Relaxed structures: MoSSe

In MoSSe, one S atom in 8 was replaced by Br or Sb. All runs used one cell of 24 atoms, in which the atoms and the lattice relaxed.

Br substituting for S in MoSSe (P63mc), 1 in 8, spin-polarized, relaxed in r2SCAN+D3(BJ) (VASP):
{"group": "P3m1", "cell": {"a": 6.489, "c": 12.727}, "sites": [["Br", "1a", 0, 0, 0.8916], ["Mo", "1a", 0, 0, 0.2561], ["Mo", "1c", "2/3", "1/3", 0.7507], ["Mo", "3d", 0.1718, 0.3436, 0.7511], ["Mo", "3d", 0.5001, 0.0002, 0.2564], ["S", "1c", "2/3", "1/3", 0.3756], ["S", "3d", 0.1665, 0.333, 0.3755], ["S", "3d", 0.5003, 0.0007, 0.8704], ["Se", "1a", 0, 0, 0.6225], ["Se", "1c", "2/3", "1/3", 0.1231], ["Se", "3d", 0.0011, 0.5006, 0.6166], ["Se", "3d", 0.1671, 0.3343, 0.1235]]}

Br substituting for S in MoSSe (P63mc), 1 in 8, spin-polarized, relaxed in PBE+D3(BJ) (GPAW):
{"group": "P3m1", "cell": {"a": 6.431, "c": 12.467}, "sites": [["Br", "1a", 0, 0, 0.8949], ["Mo", "1a", 0, 0, 0.2566], ["Mo", "1c", "2/3", "1/3", 0.7507], ["Mo", "3d", 0.1701, 0.3401, 0.751], ["Mo", "3d", 0.5002, 0.0005, 0.2571], ["S", "1c", "2/3", "1/3", 0.38], ["S", "3d", 0.1665, 0.333, 0.3797], ["S", "3d", 0.5004, 0.0008, 0.8741], ["Se", "1a", 0, 0, 0.6165], ["Se", "1c", "2/3", "1/3", 0.1191], ["Se", "3d", 0.0015, 0.5007, 0.6124], ["Se", "3d", 0.1673, 0.3347, 0.1198]]}

Sb substituting for S in MoSSe (P63mc), 1 in 8, relaxed in r2SCAN+D3(BJ) (VASP):
{"group": "P3m1", "cell": {"a": 6.52, "c": 12.649}, "sites": [["Mo", "1a", 0, 0, 0.2548], ["Mo", "1c", "2/3", "1/3", 0.7524], ["Mo", "3d", 0.1701, 0.3401, 0.7509], ["Mo", "3d", 0.5002, 0.0004, 0.2554], ["S", "1c", "2/3", "1/3", 0.3746], ["S", "3d", 0.1665, 0.333, 0.3747], ["S", "3d", 0.5002, 0.0004, 0.8698], ["Sb", "1a", 0, 0, 0.9025], ["Se", "1a", 0, 0, 0.6232], ["Se", "1c", "2/3", "1/3", 0.1216], ["Se", "3d", 0.1671, 0.3341, 0.1223], ["Se", "3d", 0.5016, 0.0032, 0.6171]]}

Sb substituting for S in MoSSe (P63mc), 1 in 8, relaxed in PBE+D3(BJ) (GPAW):
{"group": "P3m1", "cell": {"a": 6.466, "c": 12.384}, "sites": [["Mo", "1a", 0, 0, 0.2553], ["Mo", "1c", "2/3", "1/3", 0.7528], ["Mo", "3d", 0.1699, 0.3398, 0.7508], ["Mo", "3d", 0.5003, 0.0006, 0.2558], ["S", "1c", "2/3", "1/3", 0.3785], ["S", "3d", 0.1665, 0.333, 0.3786], ["S", "3d", 0.5001, 0.0002, 0.8739], ["Sb", "1a", 0, 0, 0.9067], ["Se", "1a", 0, 0, 0.6185], ["Se", "1c", "2/3", "1/3", 0.1172], ["Se", "3d", 0.1671, 0.3342, 0.1183], ["Se", "3d", 0.5015, 0.003, 0.6129]]}
